Relaxed structures: Li2ReCl6

One point defect at a time was put into a sheet of Li2ReCl6: Li vacancy; Re-on-Li antisite; Re vacancy. The perfect cell has 36 atoms. Its lattice was held, and the atoms relaxed.

A sheet of Li2ReCl6, spin-polarized, relaxed in PBE (GPAW):
36
Lattice="12.5844 0 0 -6.2922 10.8984 0 0 0 15.7228" pbc="T T F"
Cl -0.974 1.946 6.498
Cl 5.318 1.946 6.498
Cl 1.948 3.633 6.498
Cl 8.24 3.633 6.498
Cl -0.974 5.32 6.498
Cl 5.318 5.32 6.498
Cl -4.12 7.395 6.498
Cl 2.172 7.395 6.498
Cl -1.198 9.082 6.498
Cl 5.094 9.082 6.498
Cl -4.12 10.769 6.498
Cl 2.172 10.769 6.498
Li 0 0 7.861
Li 6.292 0 7.861
Li 3.146 1.816 7.861
Li 9.438 1.816 7.861
Re 0 3.633 7.861
Re 6.292 3.633 7.861
Li -3.146 5.449 7.861
Li 3.146 5.449 7.861
Li 0 7.266 7.861
Li 6.292 7.266 7.861
Re -3.146 9.082 7.861
Re 3.146 9.082 7.861
Cl 0.974 1.946 9.225
Cl 7.266 1.946 9.225
Cl -1.948 3.633 9.225
Cl 4.345 3.633 9.225
Cl 0.974 5.32 9.225
Cl 7.266 5.32 9.225
Cl -2.172 7.395 9.225
Cl 4.12 7.395 9.225
Cl -5.094 9.082 9.225
Cl 1.198 9.082 9.225
Cl -2.172 10.769 9.225
Cl 4.12 10.769 9.225

A neutral Li vacancy in a sheet of Li2ReCl6, 36-atom cell, spin-polarized, relaxed in PBE (GPAW):
35
Lattice="12.5844 0 0 -6.2922 10.8984 0 0 0 15.7228" pbc="T T F"
Cl 5.318 1.945 6.5
Cl -0.975 2.008 6.491
Cl 1.947 3.628 6.495
Cl 8.241 3.633 6.5
Cl -0.961 5.328 6.518
Cl 5.318 5.32 6.5
Cl -4.124 7.398 6.495
Cl 2.158 7.402 6.518
Cl 5.041 9.05 6.491
Cl -1.197 9.066 6.518
Cl -4.066 10.739 6.491
Cl 2.177 10.771 6.495
Li 6.292 0.006 7.861
Li 3.114 1.798 7.861
Li 9.47 1.798 7.861
Re 0 3.602 7.861
Re 6.292 3.633 7.861
Li 3.151 5.446 7.861
Li 9.433 5.446 7.861
Li 0 7.266 7.861
Li 6.292 7.302 7.861
Re -3.173 9.097 7.861
Re 3.173 9.097 7.861
Cl 7.267 1.945 9.223
Cl 0.975 2.008 9.232
Cl -1.947 3.628 9.228
Cl 4.344 3.633 9.223
Cl 0.961 5.328 9.205
Cl 7.267 5.32 9.223
Cl -2.158 7.402 9.205
Cl 4.124 7.398 9.228
Cl -5.041 9.05 9.232
Cl 1.197 9.066 9.205
Cl 4.066 10.739 9.232
Cl -2.177 10.771 9.228

A neutral Re-on-Li antisite in a sheet of Li2ReCl6, 36-atom cell, spin-polarized, relaxed in PBE (GPAW):
36
Lattice="12.5844 0 0 -6.2922 10.8984 0 0 0 15.7228" pbc="T T F"
Cl -0.99 1.735 6.466
Cl 5.343 1.936 6.491
Cl 1.949 3.508 6.505
Cl 8.236 3.659 6.491
Cl -0.958 5.206 6.53
Cl 5.298 5.303 6.491
Cl -4.229 7.456 6.505
Cl 2.263 7.466 6.53
Cl -1.304 9.125 6.53
Cl 5.285 9.174 6.466
Cl 2.28 10.833 6.505
Cl -4.295 10.889 6.466
Re 0 0 7.861
Li 3.264 1.885 7.861
Li 9.32 1.885 7.861
Re 0 3.465 7.861
Re 6.292 3.633 7.861
Li -3.07 5.493 7.861
Li 3.07 5.493 7.861
Li 6.292 7.129 7.861
Li 0 7.266 7.861
Re -3.292 9.166 7.861
Re 3.292 9.166 7.861
Li 0 10.81 7.861
Cl 7.241 1.936 9.231
Cl -1.949 3.508 9.218
Cl 4.348 3.659 9.231
Cl 0.958 5.206 9.193
Cl 7.287 5.303 9.231
Cl -2.263 7.466 9.193
Cl 4.229 7.456 9.218
Cl 1.304 9.125 9.193
Cl -2.28 10.833 9.218
Cl 0.99 1.735 9.257
Cl -5.285 9.174 9.257
Cl 4.295 10.889 9.257

A neutral Re vacancy in a sheet of Li2ReCl6, 36-atom cell, spin-polarized, relaxed in PBE (GPAW):
35
Lattice="12.5844 0 0 -6.2922 10.8984 0 0 0 15.7228" pbc="T T F"
Cl 11.46 1.685 6.228
Cl 2.249 3.633 6.228
Cl -1.124 5.58 6.228
Cl 5.346 1.987 6.501
Cl 8.22 3.633 6.535
Cl 5.346 5.278 6.501
Cl -4.098 7.44 6.501
Cl 2.182 7.412 6.535
Cl -1.248 9.085 6.501
Cl 5.044 9.079 6.501
Cl 2.194 10.724 6.501
Cl -4.11 10.752 6.535
Li 6.292 0 7.861
Li 0 0.561 7.861
Li 2.66 2.097 7.861
Li 9.924 2.097 7.861
Re 6.292 3.633 7.861
Li -2.66 5.169 7.861
Li 2.66 5.169 7.861
Li 0 6.704 7.861
Li 6.292 7.266 7.861
Re -3.146 9.082 7.861
Re 3.146 9.082 7.861
Cl 7.238 1.987 9.222
Cl 4.364 3.633 9.188
Cl 7.238 5.278 9.222
Cl -2.182 7.412 9.188
Cl 4.098 7.44 9.222
Cl -5.044 9.079 9.222
Cl 1.248 9.085 9.222
Cl -2.194 10.724 9.222
Cl 4.11 10.752 9.188
Cl 1.124 1.685 9.495
Cl 10.336 3.633 9.495
Cl 1.124 5.58 9.495
